Relaxed structures: Sc5IrPt4

One point defect at a time was put into Sc5IrPt4: Sc vacancy (site 2 of 3); Ir vacancy; Pt vacancy (14-fold site). The perfect cell has 40 atoms. Its lattice was held, and the atoms relaxed.

Sc5IrPt4 (P4/mmm), relaxed in r2SCAN:
{"group": "P4/mmm", "cell": {"a": 3.294, "c": 16.103}, "sites": [["Ir", "1d", 0.5, 0.5, 0.5], ["Pt", "2h", 0.5, 0.5, 0.1017], ["Pt", "2h", 0.5, 0.5, 0.3025], ["Sc", "1a", 0, 0, 0], ["Sc", "2g", 0, 0, 0.2016], ["Sc", "2g", 0, 0, 0.4035]]}

Sc5IrPt4 (P4/mmm), relaxed in PBEsol:
{"group": "P4/mmm", "cell": {"a": 3.271, "c": 15.967}, "sites": [["Ir", "1d", 0.5, 0.5, 0.5], ["Pt", "2h", 0.5, 0.5, 0.1017], ["Pt", "2h", 0.5, 0.5, 0.3026], ["Sc", "1a", 0, 0, 0], ["Sc", "2g", 0, 0, 0.2016], ["Sc", "2g", 0, 0, 0.4036]]}

Sc5IrPt4 (P4/mmm), relaxed in r2SCAN+D3(BJ):
{"group": "P4/mmm", "cell": {"a": 3.276, "c": 16.011}, "sites": [["Ir", "1d", 0.5, 0.5, 0.5], ["Pt", "2h", 0.5, 0.5, 0.1016], ["Pt", "2h", 0.5, 0.5, 0.3024], ["Sc", "1a", 0, 0, 0], ["Sc", "2g", 0, 0, 0.2015], ["Sc", "2g", 0, 0, 0.4034]]}

A neutral Sc vacancy (site 2 of 3) in Sc5IrPt4 (P4/mmm), 40-atom cell, relaxed in r2SCAN:
{"group": "I4mm", "cell": {"a": 6.588, "c": 32.206}, "sites": [["Ir", "8c", 0.2483, 0.2483, 0.2488], ["Pt", "8c", 0.2419, 0.2419, 0.9508], ["Pt", "8c", 0.2428, 0.2428, 0.5511], ["Pt", "8c", 0.2464, 0.2464, 0.6502], ["Pt", "8c", 0.2475, 0.2475, 0.3489], ["Sc", "2a", 0, 0, 0.0074], ["Sc", "2a", 0, 0, 0.1964], ["Sc", "2a", 0, 0, 0.2969], ["Sc", "2a", 0, 0, 0.4011], ["Sc", "2a", 0, 0, 0.5008], ["Sc", "2a", 0, 0, 0.6012], ["Sc", "2a", 0, 0, 0.6999], ["Sc", "2a", 0, 0, 0.7976], ["Sc", "2a", 0, 0, 0.8995], ["Sc", "4b", 0, 0.5, 0.0008], ["Sc", "4b", 0, 0.5, 0.1006], ["Sc", "4b", 0, 0.5, 0.2006], ["Sc", "4b", 0, 0.5, 0.2978], ["Sc", "4b", 0, 0.5, 0.3999]]}

A neutral Sc vacancy (site 2 of 3) in Sc5IrPt4 (P4/mmm), 40-atom cell, relaxed in PBEsol:
{"group": "I4mm", "cell": {"a": 6.543, "c": 31.934}, "sites": [["Ir", "8c", 0.2485, 0.2485, 0.2487], ["Pt", "8c", 0.2417, 0.2417, 0.9509], ["Pt", "8c", 0.2436, 0.2436, 0.5513], ["Pt", "8c", 0.2472, 0.2472, 0.3488], ["Pt", "8c", 0.2477, 0.2477, 0.65], ["Sc", "2a", 0, 0, 0.0073], ["Sc", "2a", 0, 0, 0.1968], ["Sc", "2a", 0, 0, 0.2968], ["Sc", "2a", 0, 0, 0.4011], ["Sc", "2a", 0, 0, 0.5009], ["Sc", "2a", 0, 0, 0.6012], ["Sc", "2a", 0, 0, 0.6999], ["Sc", "2a", 0, 0, 0.7975], ["Sc", "2a", 0, 0, 0.8993], ["Sc", "4b", 0, 0.5, 0.0009], ["Sc", "4b", 0, 0.5, 0.1006], ["Sc", "4b", 0, 0.5, 0.2005], ["Sc", "4b", 0, 0.5, 0.2977], ["Sc", "4b", 0, 0.5, 0.3999]]}

A neutral Sc vacancy (site 2 of 3) in Sc5IrPt4 (P4/mmm), 40-atom cell, relaxed in r2SCAN+D3(BJ):
{"group": "I4mm", "cell": {"a": 6.552, "c": 32.022}, "sites": [["Ir", "8c", 0.2484, 0.2484, 0.2487], ["Pt", "8c", 0.2433, 0.2433, 0.9509], ["Pt", "8c", 0.2454, 0.2454, 0.5515], ["Pt", "8c", 0.2479, 0.2479, 0.3489], ["Pt", "8c", 0.2479, 0.2479, 0.6499], ["Sc", "2a", 0, 0, 0.0068], ["Sc", "2a", 0, 0, 0.1966], ["Sc", "2a", 0, 0, 0.297], ["Sc", "2a", 0, 0, 0.4011], ["Sc", "2a", 0, 0, 0.5014], ["Sc", "2a", 0, 0, 0.601], ["Sc", "2a", 0, 0, 0.6996], ["Sc", "2a", 0, 0, 0.7975], ["Sc", "2a", 0, 0, 0.8996], ["Sc", "4b", 0, 0.5, 0.001], ["Sc", "4b", 0, 0.5, 0.1006], ["Sc", "4b", 0, 0.5, 0.2004], ["Sc", "4b", 0, 0.5, 0.2978], ["Sc", "4b", 0, 0.5, 0.4]]}

A neutral Ir vacancy in Sc5IrPt4 (P4/mmm), 40-atom cell, relaxed in r2SCAN:
{"group": "I4/mmm", "cell": {"a": 6.588, "c": 32.206}, "sites": [["Ir", "2a", 0, 0, 0], ["Ir", "4c", 0, 0.5, 0], ["Pt", "4e", 0, 0, 0.0965], ["Pt", "4e", 0, 0, 0.2014], ["Pt", "4e", 0, 0, 0.3007], ["Pt", "4e", 0, 0, 0.399], ["Pt", "8g", 0, 0.5, 0.0987], ["Pt", "8g", 0, 0.5, 0.1981], ["Sc", "8f", 0.25, 0.25, 0.25], ["Sc", "16m", 0.2474, 0.2474, 0.4523], ["Sc", "16m", 0.2482, 0.2482, 0.149]]}

A neutral Ir vacancy in Sc5IrPt4 (P4/mmm), 40-atom cell, relaxed in PBEsol:
{"group": "I4/mmm", "cell": {"a": 6.543, "c": 31.934}, "sites": [["Ir", "2a", 0, 0, 0], ["Ir", "4c", 0, 0.5, 0], ["Pt", "4e", 0, 0, 0.0964], ["Pt", "4e", 0, 0, 0.201], ["Pt", "4e", 0, 0, 0.3007], ["Pt", "4e", 0, 0, 0.3987], ["Pt", "8g", 0, 0.5, 0.0986], ["Pt", "8g", 0, 0.5, 0.1984], ["Sc", "8f", 0.25, 0.25, 0.25], ["Sc", "16m", 0.2473, 0.2473, 0.4523], ["Sc", "16m", 0.2481, 0.2481, 0.149]]}

A neutral Ir vacancy in Sc5IrPt4 (P4/mmm), 40-atom cell, relaxed in r2SCAN+D3(BJ):
{"group": "I4/mmm", "cell": {"a": 6.552, "c": 32.022}, "sites": [["Ir", "2a", 0, 0, 0], ["Ir", "4c", 0, 0.5, 0], ["Pt", "4e", 0, 0, 0.0964], ["Pt", "4e", 0, 0, 0.2012], ["Pt", "4e", 0, 0, 0.3009], ["Pt", "4e", 0, 0, 0.399], ["Pt", "8g", 0, 0.5, 0.0988], ["Pt", "8g", 0, 0.5, 0.1985], ["Sc", "8f", 0.25, 0.25, 0.25], ["Sc", "16m", 0.2466, 0.2466, 0.4524], ["Sc", "16m", 0.248, 0.248, 0.149]]}

A neutral Pt vacancy (14-fold site) in Sc5IrPt4 (P4/mmm), 40-atom cell, relaxed in r2SCAN:
{"group": "I4mm", "cell": {"a": 6.588, "c": 32.206}, "sites": [["Ir", "2a", 0, 0, 0.5008], ["Ir", "2a", 0, 0, 0.9987], ["Ir", "4b", 0, 0.5, 0.4999], ["Pt", "2a", 0, 0, 0.099], ["Pt", "2a", 0, 0, 0.2018], ["Pt", "2a", 0, 0, 0.3001], ["Pt", "2a", 0, 0, 0.5995], ["Pt", "2a", 0, 0, 0.697], ["Pt", "2a", 0, 0, 0.8066], ["Pt", "2a", 0, 0, 0.9019], ["Pt", "4b", 0, 0.5, 0.0988], ["Pt", "4b", 0, 0.5, 0.199], ["Pt", "4b", 0, 0.5, 0.2989], ["Pt", "4b", 0, 0.5, 0.4006], ["Sc", "8c", 0.2447, 0.2447, 0.4507], ["Sc", "8c", 0.2457, 0.2457, 0.3517], ["Sc", "8c", 0.2466, 0.2466, 0.7502], ["Sc", "8c", 0.249, 0.249, 0.1493], ["Sc", "8c", 0.2492, 0.2492, 0.048]]}

A neutral Pt vacancy (14-fold site) in Sc5IrPt4 (P4/mmm), 40-atom cell, relaxed in PBEsol:
{"group": "I4mm", "cell": {"a": 6.543, "c": 31.934}, "sites": [["Ir", "2a", 0, 0, 0.5011], ["Ir", "2a", 0, 0, 0.9985], ["Ir", "4b", 0, 0.5, 0.4997], ["Pt", "2a", 0, 0, 0.0989], ["Pt", "2a", 0, 0, 0.2012], ["Pt", "2a", 0, 0, 0.299], ["Pt", "2a", 0, 0, 0.5996], ["Pt", "2a", 0, 0, 0.697], ["Pt", "2a", 0, 0, 0.8063], ["Pt", "2a", 0, 0, 0.9018], ["Pt", "4b", 0, 0.5, 0.0986], ["Pt", "4b", 0, 0.5, 0.1995], ["Pt", "4b", 0, 0.5, 0.2997], ["Pt", "4b", 0, 0.5, 0.4007], ["Sc", "8c", 0.2447, 0.2447, 0.4508], ["Sc", "8c", 0.2454, 0.2454, 0.3517], ["Sc", "8c", 0.2465, 0.2465, 0.7503], ["Sc", "8c", 0.249, 0.249, 0.1493], ["Sc", "8c", 0.2491, 0.2491, 0.0479]]}

A neutral Pt vacancy (14-fold site) in Sc5IrPt4 (P4/mmm), 40-atom cell, relaxed in r2SCAN+D3(BJ):
{"group": "I4mm", "cell": {"a": 6.552, "c": 32.022}, "sites": [["Ir", "2a", 0, 0, 0.5008], ["Ir", "2a", 0, 0, 0.9986], ["Ir", "4b", 0, 0.5, 0.4998], ["Pt", "2a", 0, 0, 0.0991], ["Pt", "2a", 0, 0, 0.2017], ["Pt", "2a", 0, 0, 0.2997], ["Pt", "2a", 0, 0, 0.5995], ["Pt", "2a", 0, 0, 0.6972], ["Pt", "2a", 0, 0, 0.8063], ["Pt", "2a", 0, 0, 0.9018], ["Pt", "4b", 0, 0.5, 0.0988], ["Pt", "4b", 0, 0.5, 0.1992], ["Pt", "4b", 0, 0.5, 0.2993], ["Pt", "4b", 0, 0.5, 0.4006], ["Sc", "8c", 0.2442, 0.2442, 0.4504], ["Sc", "8c", 0.245, 0.245, 0.3517], ["Sc", "8c", 0.2465, 0.2465, 0.7503], ["Sc", "8c", 0.249, 0.249, 0.1494], ["Sc", "8c", 0.249, 0.249, 0.048]]}
